Relaxed structures from a DFT study of N on O's site in Dy2O3 (Ia-3)

They can include metastable forms and reference structures, such as a clean host or a free molecule. Learned potentials proposed many of the starting structures, and made any amorphous part.

A periodic cell (Dy32NO47, charge -1), relaxed in r2SCAN:
80
Lattice="0 0 -10.5989 0 10.5989 0 10.5989 0 0" pbc="T T T"
O 3.812 1.373 -9.562
O 6.79 3.927 -9.552
O 1.495 6.671 -9.567
O 9.102 9.22 -9.564
O 9.555 1.495 -9.232
O 1.04 3.806 -9.232
O 6.343 6.792 -9.229
O 4.261 9.096 -9.234
O 6.675 1.042 -9.109
O 3.927 4.253 -9.102
O 9.222 6.343 -9.104
O 1.377 9.544 -9.113
Dy 5.302 2.639 -8.294
Dy 0 7.951 -8.297
Dy 3.001 0 -7.954
Dy 2.302 5.302 -7.958
Dy 7.606 5.296 -7.95
Dy 8.298 10.593 -7.95
Dy 0.002 2.644 -7.609
Dy 5.299 7.947 -7.609
O 1.378 1.044 -6.854
O 9.225 4.258 -6.794
O 3.93 6.338 -6.804
O 6.671 9.548 -6.807
O 4.28 1.467 -6.693
O 6.347 3.8 -6.672
O 1.044 6.793 -6.676
O 9.534 9.083 -6.698
O 9.088 1.377 -6.367
O 1.495 3.941 -6.368
O 6.795 6.668 -6.35
O 3.806 9.216 -6.348
Dy 0.032 0.045 -5.274
Dy 5.302 0.002 -5.307
Dy 2.624 2.311 -5.289
Dy 7.96 2.991 -5.297
Dy 0.005 5.283 -5.291
Dy 5.298 5.294 -5.302
Dy 2.646 7.6 -5.303
Dy 7.963 8.294 -5.309
O 6.81 1.371 -4.259
O 3.818 3.933 -4.253
O 9.108 6.673 -4.265
O 1.496 9.192 -4.264
N 1.048 1.514 -3.939
O 9.518 3.84 -3.915
O 4.255 6.794 -3.931
O 6.347 9.098 -3.932
O 3.971 1.031 -3.805
O 6.667 4.258 -3.807
O 1.375 6.331 -3.806
O 9.218 9.539 -3.808
Dy 5.301 2.643 -3.001
Dy 0.003 7.957 -3.005
Dy 2.283 0.043 -2.69
Dy 2.99 5.284 -2.655
Dy 8.289 5.304 -2.651
Dy 7.618 10.596 -2.657
Dy 0.021 2.627 -2.337
Dy 5.295 7.954 -2.312
O 9.215 1.038 -1.485
O 1.378 4.266 -1.487
O 6.662 6.348 -1.494
O 3.941 9.545 -1.49
O 6.346 1.495 -1.377
O 4.26 3.796 -1.373
O 9.551 6.801 -1.377
O 1.037 9.104 -1.381
O 3.8 6.665 -1.05
O 1.495 1.371 -0.994
O 9.068 3.953 -1.027
O 6.802 9.225 -1.049
Dy 0.003 0.001 -0.009
Dy 7.955 2.307 -0.006
Dy 2.642 2.993 -0.002
Dy 5.296 5.296 -0.003
Dy 10.593 5.293 -0.01
Dy 7.949 7.605 -0.004
Dy 2.646 8.3 -0.019
Dy 5.299 10.597 -0.011

A periodic cell (Dy32NO47, charge +1), relaxed in r2SCAN:
80
Lattice="0 0 -10.5989 0 10.5989 0 10.5989 0 0" pbc="T T T"
Dy 5.291 0.012 -10.592
Dy 2.667 3.012 -10.59
Dy 5.287 5.307 -10.578
Dy 10.593 5.335 -10.585
Dy 7.933 7.644 -10.562
Dy 2.64 8.279 -10.576
Dy 10.584 10.578 -10.571
O 3.796 1.381 -9.559
O 6.795 3.939 -9.552
O 1.473 6.684 -9.557
O 9.105 9.226 -9.55
O 9.546 1.509 -9.245
O 1.029 3.815 -9.246
O 6.338 6.799 -9.216
O 4.253 9.101 -9.232
O 6.655 1.053 -9.12
O 3.929 4.261 -9.108
O 9.218 6.356 -9.089
O 1.366 9.544 -9.094
Dy 5.294 2.649 -8.29
Dy 10.587 7.958 -8.274
Dy 2.328 5.327 -7.978
Dy 8.252 10.587 -7.97
Dy 2.987 0.007 -7.949
Dy 7.612 5.301 -7.941
Dy 10.596 2.65 -7.613
Dy 5.293 7.955 -7.603
O 1.369 1.039 -6.826
O 9.226 4.266 -6.757
O 3.931 6.351 -6.774
O 6.652 9.553 -6.778
O 4.255 1.499 -6.681
O 6.356 3.782 -6.667
O 1.054 6.802 -6.659
O 9.512 9.098 -6.676
O 9.045 1.352 -6.429
O 1.54 3.97 -6.429
O 6.794 6.668 -6.347
O 3.793 9.23 -6.347
Dy 2.632 2.392 -5.352
Dy 7.942 2.922 -5.355
Dy 5.265 0 -5.299
Dy 10.541 0.023 -5.339
Dy 0.077 5.302 -5.34
Dy 5.319 5.309 -5.299
Dy 2.662 7.635 -5.291
Dy 7.933 8.275 -5.299
O 6.768 1.359 -4.263
O 3.834 3.952 -4.263
N 0.532 2.029 -4.21
O 10.133 3.22 -4.24
O 9.108 6.566 -4.242
O 1.491 9.333 -4.244
O 4.262 6.803 -3.924
O 6.328 9.101 -3.923
O 3.824 1.084 -3.815
O 6.786 4.218 -3.813
O 1.381 6.375 -3.806
O 9.207 9.516 -3.813
Dy 5.295 2.651 -3.007
Dy 10.593 7.96 -2.991
Dy 2.993 5.305 -2.645
Dy 8.193 5.408 -2.561
Dy 2.353 10.557 -2.58
Dy 7.604 10.592 -2.65
Dy 5.281 7.967 -2.306
Dy 0.008 2.638 -2.128
O 1.382 4.295 -1.452
O 6.649 6.377 -1.484
O 3.905 9.56 -1.499
O 9.2 1.018 -1.445
O 6.323 1.493 -1.387
O 4.268 3.816 -1.379
O 9.522 6.846 -1.356
O 1.05 9.09 -1.365
O 1.511 1.359 -1.063
O 9.05 3.97 -1.118
O 3.802 6.678 -1.041
O 6.775 9.235 -1.041
Dy 7.917 2.308 -0.002

A periodic cell (Dy32NO47, charge +1, atomic moments summing to 1.5 μB), relaxed in r2SCAN:
80
Lattice="0 0 -10.5989 0 10.5989 0 10.5989 0 0" pbc="T T T"
Dy 7.931 2.291 -10.586
Dy 0.005 5.316 -10.581
Dy 2.655 8.28 -10.584
Dy 5.305 10.596 -10.592
O 3.787 1.368 -9.568
O 6.8 3.928 -9.564
O 1.494 6.676 -9.556
O 9.11 9.228 -9.571
O 9.562 1.489 -9.226
O 1.045 3.796 -9.23
O 6.343 6.791 -9.23
O 4.25 9.107 -9.223
O 6.67 1.039 -9.113
O 3.921 4.252 -9.116
O 9.226 6.347 -9.1
O 1.367 9.57 -9.099
Dy 5.309 2.659 -8.319
Dy 0.004 7.939 -8.308
Dy 2.313 5.31 -7.959
Dy 7.611 5.293 -7.955
Dy 2.995 10.588 -7.95
Dy 8.273 10.588 -7.971
Dy 0.002 2.646 -7.603
Dy 5.297 7.941 -7.614
O 9.232 4.24 -6.792
O 3.924 6.343 -6.788
O 6.67 9.543 -6.797
O 1.385 1.05 -6.716
O 4.304 1.479 -6.712
O 6.342 3.797 -6.676
O 1.043 6.804 -6.673
O 9.522 9.062 -6.694
O 9.1 1.344 -6.354
O 1.511 3.938 -6.362
O 6.796 6.664 -6.356
O 3.803 9.226 -6.346
Dy 2.793 2.392 -5.403
Dy 10.525 10.48 -5.384
Dy 7.946 2.977 -5.309
Dy 0.009 5.306 -5.309
Dy 5.319 5.316 -5.298
Dy 2.656 7.613 -5.305
Dy 7.919 8.263 -5.295
Dy 5.306 10.583 -5.305
O 6.787 1.366 -4.255
O 3.833 3.952 -4.255
O 9.102 6.654 -4.256
O 1.494 9.278 -4.256
N 1.001 1.589 -3.998
O 9.591 3.765 -3.927
O 4.255 6.804 -3.928
O 6.338 9.095 -3.927
O 3.893 1.065 -3.83
O 6.692 4.245 -3.81
O 1.373 6.361 -3.809
O 9.215 9.533 -3.815
Dy 5.308 2.654 -2.987
Dy 10.596 7.943 -2.982
Dy 8.286 5.308 -2.656
Dy 2.992 5.312 -2.648
Dy 2.38 10.535 -2.612
Dy 7.601 10.594 -2.65
Dy 5.311 7.932 -2.307
Dy 10.515 2.721 -2.207
O 9.207 1.045 -1.479
O 1.362 4.279 -1.484
O 6.68 6.335 -1.505
O 3.934 9.544 -1.495
O 6.334 1.489 -1.372
O 4.249 3.809 -1.38
O 9.552 6.794 -1.374
O 1.06 9.093 -1.368
O 1.493 1.382 -1.152
O 9.091 3.932 -1.029
O 3.807 6.675 -1.043
O 6.79 9.222 -1.045
Dy 2.652 2.995 -0.015
Dy 5.301 5.299 -0.004
Dy 7.944 7.604 0.001
Dy 10.595 10.593 -0.009

A periodic cell (Dy32NO47, charge +3, atomic moments summing to 1.5 μB), relaxed in r2SCAN:
80
Lattice="0 0 -10.5989 0 10.5989 0 10.5989 0 0" pbc="T T T"
Dy 7.9 2.298 -10.585
Dy 2.686 3.011 -10.587
Dy 5.282 5.315 -10.581
Dy 0.007 5.357 -10.564
Dy 7.928 7.639 -10.558
Dy 2.661 8.27 -10.56
Dy 5.308 10.593 -10.58
Dy 10.583 10.554 -10.566
O 3.789 1.371 -9.567
O 6.8 3.938 -9.567
O 1.488 6.681 -9.546
O 9.103 9.228 -9.545
O 9.555 1.505 -9.24
O 1.033 3.805 -9.24
O 6.34 6.795 -9.212
O 4.248 9.113 -9.211
O 6.669 1.048 -9.115
O 3.92 4.26 -9.117
O 9.227 6.341 -9.077
O 1.362 9.57 -9.078
Dy 5.295 2.656 -8.345
Dy 10.596 7.954 -8.314
Dy 2.343 5.321 -7.972
Dy 7.607 5.31 -7.953
Dy 2.985 10.596 -7.954
Dy 8.249 10.586 -7.972
Dy 10.594 2.654 -7.608
Dy 5.294 7.953 -7.605
O 3.93 6.354 -6.765
O 6.659 9.553 -6.765
O 1.386 1.073 -6.696
O 4.299 1.511 -6.701
O 6.295 3.794 -6.698
O 9.206 4.232 -6.706
O 1.064 6.853 -6.679
O 9.521 9.048 -6.682
O 9.079 1.324 -6.374
O 1.513 3.982 -6.377
O 6.801 6.666 -6.35
O 3.789 9.24 -6.348
Dy 2.806 2.406 -5.447
Dy 7.796 2.908 -5.44
Dy 0.06 5.444 -5.428
Dy 10.527 10.45 -5.431
Dy 5.319 5.343 -5.292
Dy 2.683 7.646 -5.284
Dy 7.904 8.259 -5.284
Dy 5.272 10.562 -5.289
O 6.735 1.349 -4.264
N 0.349 2.21 -4.327
O 3.856 3.961 -4.263
O 10.136 3.192 -4.243
O 9.098 6.577 -4.229
O 1.491 9.328 -4.229
O 4.262 6.812 -3.917
O 6.329 9.094 -3.916
O 3.767 1.121 -3.834
O 6.823 4.19 -3.834
O 1.362 6.362 -3.827
O 9.227 9.539 -3.824
Dy 5.297 2.655 -2.985
Dy 10.595 7.951 -2.965
Dy 2.997 5.323 -2.648
Dy 8.191 5.412 -2.561
Dy 2.398 10.496 -2.562
Dy 7.594 10.586 -2.649
Dy 5.293 7.954 -2.293
Dy 10.585 2.664 -1.961
O 9.216 1.03 -1.465
O 1.37 4.283 -1.466
O 6.652 6.366 -1.483
O 3.937 9.544 -1.481
O 6.328 1.484 -1.381
O 4.26 3.825 -1.381
O 9.522 6.831 -1.346
O 1.065 9.078 -1.346
O 1.497 1.368 -1.118
O 9.084 3.948 -1.107
O 3.799 6.678 -1.039
O 6.791 9.23 -1.04

A periodic cell (Dy32NO47, atomic moments summing to 0.7 μB), relaxed in r2SCAN:
80
Lattice="0 0 -10.5989 0 10.5989 0 10.5989 0 0" pbc="T T T"
Dy 7.934 2.311 -10.596
Dy 10.587 5.317 -10.592
O 3.796 1.379 -9.566
O 6.781 3.934 -9.553
O 1.49 6.684 -9.557
O 9.097 9.232 -9.565
O 9.546 1.5 -9.231
O 1.035 3.813 -9.231
O 6.337 6.798 -9.234
O 4.249 9.104 -9.244
O 6.661 1.044 -9.111
O 3.919 4.261 -9.11
O 9.215 6.357 -9.101
O 1.367 9.559 -9.111
Dy 5.296 2.656 -8.301
Dy 10.592 7.953 -8.298
Dy 2.991 0.002 -7.962
Dy 8.284 0.001 -7.957
Dy 2.301 5.309 -7.957
Dy 7.602 5.301 -7.951
Dy 10.594 2.652 -7.614
Dy 5.293 7.951 -7.616
O 1.374 1.055 -6.821
O 9.222 4.255 -6.793
O 3.924 6.346 -6.801
O 6.666 9.553 -6.802
O 4.279 1.478 -6.695
O 6.342 3.801 -6.673
O 1.036 6.797 -6.674
O 9.536 9.089 -6.689
O 9.102 1.367 -6.353
O 1.495 3.936 -6.364
O 6.79 6.675 -6.356
O 3.797 9.225 -6.355
Dy 2.688 2.34 -5.344
Dy 7.952 2.987 -5.3
Dy 0.003 5.292 -5.296
Dy 5.303 5.306 -5.303
Dy 2.646 7.606 -5.306
Dy 7.943 8.288 -5.304
Dy 0.001 10.575 -5.325
Dy 5.297 10.595 -5.307
O 6.79 1.372 -4.258
O 3.819 3.941 -4.264
O 9.1 6.668 -4.262
O 1.494 9.224 -4.259
N 1.028 1.567 -3.941
O 9.55 3.798 -3.918
O 4.25 6.799 -3.933
O 6.34 9.101 -3.933
O 3.925 1.052 -3.815
O 6.675 4.257 -3.808
O 1.369 6.346 -3.808
O 9.218 9.544 -3.815
Dy 5.297 2.656 -2.999
Dy 10.594 7.952 -2.998
Dy 2.309 0.009 -2.665
Dy 7.608 0.004 -2.656
Dy 2.984 5.297 -2.657
Dy 8.281 5.312 -2.65
Dy 10.572 2.687 -2.255
Dy 5.29 7.952 -2.318
O 9.201 1.05 -1.475
O 1.367 4.288 -1.471
O 6.66 6.354 -1.505
O 3.903 9.57 -1.52
O 6.333 1.501 -1.378
O 4.248 3.809 -1.378
O 9.545 6.811 -1.375
O 1.039 9.111 -1.382
O 1.489 1.383 -1.064
O 3.795 6.68 -1.054
O 6.779 9.232 -1.053
O 9.062 3.962 -1.019
Dy 5.292 0.01 -0.01
Dy 10.589 0.003 -0.008
Dy 2.644 3.006 -0.003
Dy 5.293 5.307 -0.007
Dy 7.939 7.615 -0.006
Dy 2.635 8.297 -0.009

A periodic cell (Dy32NO47, charge +2, atomic moments summing to 0.8 μB), relaxed in r2SCAN:
80
Lattice="0 0 -10.5989 0 10.5989 0 10.5989 0 0" pbc="T T T"
Dy 5.303 0.002 -10.588
Dy 7.91 2.305 -10.593
Dy 2.679 3.01 -10.586
Dy 0 5.344 -10.573
Dy 5.288 5.308 -10.583
Dy 7.934 7.643 -10.563
Dy 2.653 8.266 -10.569
Dy 10.586 10.564 -10.566
O 3.8 1.375 -9.561
O 6.794 3.935 -9.554
O 1.482 6.681 -9.544
O 9.107 9.226 -9.542
O 9.551 1.506 -9.241
O 1.032 3.808 -9.24
O 6.341 6.798 -9.22
O 4.255 9.101 -9.229
O 6.66 1.051 -9.116
O 3.928 4.261 -9.112
O 9.223 6.354 -9.085
O 1.37 9.546 -9.092
Dy 5.293 2.654 -8.314
Dy 10.593 7.956 -8.29
Dy 2.336 5.318 -7.974
Dy 7.61 5.308 -7.951
Dy 2.988 10.596 -7.96
Dy 8.249 10.592 -7.973
Dy 10.597 2.65 -7.607
Dy 5.296 7.953 -7.608
O 1.379 1.035 -6.793
O 3.928 6.356 -6.773
O 6.659 9.553 -6.773
O 4.256 1.519 -6.681
O 6.33 3.787 -6.68
O 9.217 4.255 -6.745
O 1.051 6.817 -6.665
O 9.536 9.1 -6.669
O 9.05 1.345 -6.407
O 1.53 3.97 -6.402
O 3.795 9.236 -6.351
O 6.796 6.668 -6.348
Dy 2.696 2.376 -5.399
Dy 7.869 2.926 -5.399
Dy 0.07 5.368 -5.384
Dy 10.533 10.562 -5.386
Dy 5.312 5.323 -5.299
Dy 2.67 7.642 -5.29
Dy 7.923 8.273 -5.293
Dy 5.27 10.583 -5.296
O 6.75 1.358 -4.268
N 0.414 2.154 -4.25
O 3.834 3.946 -4.272
O 10.119 3.197 -4.197
O 9.104 6.573 -4.24
O 1.491 9.338 -4.24
O 4.26 6.806 -3.925
O 6.33 9.101 -3.925
O 3.793 1.095 -3.825
O 6.795 4.211 -3.823
O 1.373 6.372 -3.817
O 9.217 9.535 -3.82
Dy 5.291 2.653 -3.002
Dy 10.594 7.959 -2.983
Dy 2.993 5.31 -2.649
Dy 8.197 5.404 -2.557
Dy 2.378 10.52 -2.559
Dy 7.599 10.595 -2.649
Dy 5.291 7.957 -2.304
Dy 0.004 2.646 -2.043
O 9.21 1.02 -1.452
O 1.381 4.289 -1.453
O 6.656 6.372 -1.484
O 3.925 9.544 -1.49
O 6.326 1.491 -1.386
O 4.264 3.818 -1.383
O 9.527 6.84 -1.354
O 1.058 9.077 -1.355
O 1.52 1.351 -1.075
O 9.058 3.966 -1.1
O 3.804 6.674 -1.045
O 6.786 9.233 -1.045

A periodic cell (Dy64NO95, charge -1), relaxed in r2SCAN:
160
Lattice="-10.5989 -10.5989 0 -10.5989 0 -10.5989 0 -10.5989 -10.5989" pbc="T T T"
O -12.087 -11.969 -20.166
O -14.858 -14.397 -19.821
O -17.275 -16.942 -19.7
Dy -13.593 -15.895 -18.548
Dy -12.897 -10.602 -18.543
Dy -15.899 -13.244 -18.201
Dy -10.595 -7.951 -18.204
O -17.271 -14.851 -17.394
O -14.532 -11.636 -17.395
O -9.224 -9.553 -17.449
O -16.92 -19.731 -17.286
O -14.853 -17.394 -17.27
O -11.664 -12.111 -17.288
O -19.703 -17.253 -16.961
O -12.111 -9.217 -16.962
O -14.404 -14.525 -16.945
Dy -13.246 -18.203 -15.9
Dy -15.899 -15.899 -15.896
Dy -18.547 -13.594 -15.897
Dy -13.238 -12.901 -15.905
Dy -15.893 -10.598 -15.895
Dy -10.566 -10.55 -15.866
Dy -7.973 -8.284 -15.882
Dy -10.595 -5.314 -15.884
O -14.383 -19.825 -14.856
O -12.096 -14.532 -14.859
O -9.105 -12.003 -14.855
O -17.376 -17.262 -14.846
O -14.401 -9.223 -14.848
O -11.637 -17.398 -14.527
O -16.941 -14.4 -14.525
O -14.86 -12.094 -14.527
N -9.548 -9.081 -14.534
O -11.686 -6.75 -14.506
O -14.517 -16.941 -14.406
O -19.821 -14.852 -14.398
O -9.226 -14.868 -14.403
O -11.983 -11.66 -14.401
O -6.624 -9.568 -14.397
Dy -15.896 -18.553 -13.595
Dy -10.595 -13.24 -13.598
Dy -12.901 -15.897 -13.252
Dy -8.317 -10.549 -13.284
Dy -18.206 -15.912 -13.247
Dy -13.582 -10.599 -13.249
Dy -2.991 -10.6 -13.248
Dy -12.914 -5.291 -13.239
Dy -10.596 -18.549 -12.905
Dy -15.894 -13.251 -12.906
Dy -5.309 -13.236 -12.904
Dy -10.576 -7.968 -12.932
O -11.965 -20.155 -12.098
O -9.224 -16.944 -12.096
O -14.522 -14.859 -12.096
O -17.267 -11.646 -12.098
O -6.663 -11.644 -12.081
O -11.987 -9.556 -12.077
O -9.22 -6.328 -12.077
O -11.645 -14.404 -11.973
O -20.145 -12.093 -11.975
O -9.568 -12.092 -11.971
O -14.86 -9.101 -11.968
O -4.244 -9.1 -11.971
O -6.336 -6.802 -11.967
O -11.642 -3.79 -11.968
O -12.092 -17.272 -11.646
O -17.388 -14.531 -11.644
O -6.803 -14.524 -11.638
O -14.397 -11.974 -11.646
O -3.799 -11.968 -11.64
O -9.107 -9.226 -11.584
O -12.125 -6.645 -11.621
Dy -7.95 -18.206 -10.593
Dy -10.595 -15.893 -10.602
Dy -5.3 -15.894 -10.595
Dy -13.246 -13.592 -10.598
Dy -18.545 -12.913 -10.598
Dy -7.954 -12.887 -10.611
Dy -21.19 -10.599 -10.595
Dy -15.891 -10.602 -10.6
Dy -10.6 -10.592 -10.604
Dy -5.305 -10.595 -10.605
Dy -13.246 -8.284 -10.601
Dy -2.644 -8.295 -10.596
Dy -7.954 -7.604 -10.596
Dy -10.607 -5.305 -10.602
Dy -5.297 -5.303 -10.598
Dy -13.249 -2.991 -10.596
O -9.105 -14.519 -9.558
O -17.391 -9.23 -9.565
O -3.795 -6.672 -9.552
O -9.101 -3.93 -9.555
O -12.101 -11.975 -9.546
O -6.787 -9.22 -9.544
O -14.412 -6.668 -9.546
O -9.558 -17.389 -9.233
O -14.848 -14.407 -9.227
O -16.934 -12.103 -9.233
O -6.344 -12.09 -9.221
O -11.65 -9.099 -9.218
O -1.038 -9.102 -9.233
O -9.554 -6.791 -9.219
O -11.97 -14.858 -9.103
O -9.227 -11.643 -9.095
O -14.527 -9.554 -9.101
O -3.922 -9.554 -9.104
O -6.663 -6.342 -9.096
O -11.973 -4.248 -9.097
O -9.218 -1.053 -9.113
Dy -10.598 -13.248 -8.291
Dy -15.904 -7.952 -8.288
Dy -5.291 -7.951 -8.289
Dy -10.6 -2.644 -8.287
Dy -7.604 -10.596 -7.95
Dy -8.289 -5.297 -7.951
Dy -8.294 -15.894 -7.95
Dy -18.198 -10.598 -7.948
Dy -12.907 -10.6 -7.95
Dy -2.989 -5.301 -7.943
Dy -10.598 -7.948 -7.609
Dy -5.296 -2.654 -7.608
O -14.519 -11.654 -6.799
O -9.224 -9.552 -6.794
O -11.969 -6.345 -6.8
O -1.372 -6.337 -6.786
O -6.666 -4.261 -6.796
O -9.556 -14.396 -6.669
O -11.637 -12.09 -6.67
O -6.341 -9.099 -6.668
O -4.25 -6.796 -6.666
O -9.55 -3.808 -6.673
O -6.798 -11.967 -6.34
O -12.09 -9.226 -6.342
O -9.1 -6.672 -6.342
O -3.8 -3.929 -6.34
O -6.788 -1.382 -6.345
Dy -13.242 -12.906 -5.299
Dy -15.896 -10.594 -5.3
Dy -10.595 -10.598 -5.299
Dy -7.946 -8.29 -5.299
Dy -2.639 -7.605 -5.289
Dy -10.598 -5.297 -5.301
Dy -5.297 -5.301 -5.296
Dy -7.95 -2.993 -5.298
O -9.098 -11.969 -4.256
O -6.799 -6.672 -4.252
O -1.49 -3.914 -4.251
O -9.55 -9.102 -3.927
O -6.343 -3.804 -3.926
O -4.244 -1.502 -3.927
O -11.964 -11.637 -3.802
O -6.67 -9.551 -3.802
O -3.94 -6.337 -3.794
Dy -10.597 -13.249 -2.993
Dy -5.296 -7.946 -2.987
Dy -8.287 -10.6 -2.65
Dy -7.604 -5.295 -2.647
O -3.94 -4.241 -1.488
O -6.346 -6.794 -1.368
O -9.096 -9.226 -1.048

A periodic cell (Dy64NO95, charge +1, atomic moments summing to 1.5 μB), relaxed in r2SCAN:
160
Lattice="-10.5989 -10.5989 0 -10.5989 0 -10.5989 0 -10.5989 -10.5989" pbc="T T T"
O -12.098 -11.967 -20.156
O -14.852 -14.4 -19.835
O -17.264 -16.94 -19.707
Dy -13.591 -15.896 -18.552
Dy -12.932 -10.599 -18.572
Dy -15.903 -13.245 -18.218
Dy -10.593 -7.951 -18.196
O -17.265 -14.85 -17.395
O -14.533 -11.645 -17.397
O -16.889 -19.713 -17.304
O -14.858 -17.387 -17.274
O -11.674 -12.126 -17.288
O -9.207 -9.548 -17.32
O -19.676 -17.259 -16.966
O -14.401 -14.521 -16.955
O -12.094 -9.255 -16.953
Dy -10.662 -10.706 -15.973
Dy -7.81 -8.208 -15.992
Dy -13.246 -18.204 -15.902
Dy -21.177 -15.898 -15.904
Dy -15.877 -15.873 -15.894
Dy -10.598 -15.893 -15.901
Dy -18.546 -13.585 -15.902
Dy -13.282 -12.922 -15.89
O -14.408 -19.825 -14.851
O -17.362 -17.241 -14.856
O -12.096 -14.522 -14.852
O -9.096 -11.919 -14.857
O -14.402 -9.231 -14.856
N -9.604 -8.977 -14.619
O -11.641 -17.387 -14.53
O -16.943 -14.391 -14.524
O -14.863 -12.092 -14.527
O -11.611 -6.829 -14.523
O -14.518 -16.943 -14.4
O -19.823 -14.853 -14.405
O -9.225 -14.827 -14.403
O -11.98 -11.654 -14.415
O -6.701 -9.532 -14.431
Dy -15.889 -18.539 -13.587
Dy -10.603 -13.247 -13.582
Dy -2.983 -10.598 -13.25
Dy -12.908 -5.286 -13.26
Dy -18.204 -15.886 -13.246
Dy -12.904 -15.896 -13.247
Dy -13.594 -10.6 -13.249
Dy -8.23 -10.646 -13.218
Dy -10.596 -18.544 -12.913
Dy -5.281 -13.262 -12.913
Dy -15.9 -13.244 -12.902
Dy -10.675 -7.878 -12.812
O -11.97 -20.148 -12.095
O -9.227 -16.937 -12.099
O -14.526 -14.85 -12.094
O -17.273 -11.639 -12.091
O -6.663 -11.649 -12.107
O -11.99 -9.548 -12.077
O -9.236 -6.315 -12.076
O -11.636 -14.397 -11.97
O -20.155 -12.095 -11.966
O -9.531 -12.099 -11.972
O -14.858 -9.104 -11.974
O -4.256 -9.101 -11.973
O -6.348 -6.789 -11.975
O -11.647 -3.803 -11.974
O -6.787 -14.524 -11.653
O -9.104 -9.212 -11.745
O -12.094 -17.268 -11.645
O -17.398 -14.519 -11.639
O -14.404 -11.968 -11.641
O -3.806 -11.968 -11.648
O -12.102 -6.663 -11.629
Dy -10.6 -21.19 -10.604
Dy -7.947 -18.203 -10.608
Dy -15.896 -15.893 -10.6
Dy -10.6 -15.904 -10.596
Dy -13.246 -13.589 -10.601
Dy -18.546 -12.897 -10.6
Dy -7.943 -12.921 -10.587
Dy -15.903 -10.597 -10.601
Dy -10.6 -10.606 -10.608
Dy -5.29 -10.593 -10.595
Dy -13.264 -8.308 -10.583
Dy -2.647 -8.285 -10.603
Dy -7.947 -7.598 -10.61
Dy -10.59 -5.269 -10.581
Dy -13.25 -2.984 -10.602
O -9.102 -14.524 -9.56
O -12.083 -11.966 -9.567
O -17.396 -9.223 -9.552
O -6.808 -9.226 -9.574
O -14.393 -6.665 -9.565
O -3.806 -6.67 -9.555
O -9.101 -3.917 -9.549
O -9.55 -17.401 -9.225
O -14.85 -14.403 -9.225
O -16.946 -12.09 -9.219
O -6.343 -12.091 -9.237
O -11.629 -9.104 -9.234
O -1.046 -9.1 -9.22
O -9.555 -6.793 -9.232
O -11.968 -14.85 -9.1
O -9.225 -11.637 -9.116
O -14.516 -9.558 -9.109
O -3.937 -9.549 -9.109
O -6.68 -6.343 -9.111
O -11.974 -4.247 -9.104
O -9.23 -1.029 -9.088
Dy -10.595 -13.246 -8.295
Dy -15.877 -7.942 -8.316
Dy -5.306 -7.942 -8.294
Dy -10.597 -2.656 -8.307
Dy -8.283 -15.883 -7.965
Dy -7.61 -10.594 -7.952
Dy -2.983 -5.305 -7.951
Dy -18.194 -10.606 -7.949
Dy -12.896 -10.599 -7.95
Dy -8.289 -5.298 -7.945
Dy -10.598 -7.944 -7.605
Dy -5.292 -2.652 -7.606
O -14.516 -11.647 -6.797
O -9.227 -9.55 -6.8
O -1.361 -6.359 -6.791
O -11.973 -6.335 -6.797
O -6.673 -4.251 -6.792
O -9.554 -14.403 -6.674
O -11.64 -12.095 -6.676
O -6.349 -9.097 -6.68
O -4.249 -6.803 -6.673
O -9.553 -3.785 -6.672
O -6.799 -11.969 -6.354
O -12.097 -9.224 -6.348
O -9.102 -6.663 -6.346
O -3.797 -3.932 -6.347
O -6.788 -1.37 -6.343
Dy -13.241 -12.91 -5.303
Dy -15.88 -10.61 -5.305
Dy -10.595 -10.594 -5.301
Dy -5.309 -10.594 -5.306
Dy -7.952 -8.287 -5.3
Dy -2.648 -7.623 -5.305
Dy -5.296 -5.301 -5.303
Dy -7.94 -2.986 -5.304
O -9.102 -11.97 -4.254
O -6.791 -6.668 -4.259
O -1.489 -3.942 -4.262
O -9.554 -9.101 -3.93
O -6.34 -3.799 -3.93
O -4.25 -1.497 -3.93
O -11.968 -11.648 -3.807
O -6.673 -9.551 -3.806
O -3.909 -6.349 -3.813
Dy -10.594 -13.244 -2.991
Dy -5.302 -7.949 -2.997
Dy -8.293 -10.594 -2.651
Dy -7.609 -5.299 -2.656
O -3.917 -4.261 -1.507
O -6.34 -6.79 -1.379
O -9.104 -9.223 -1.046
Dy -5.301 -5.298 -0.006
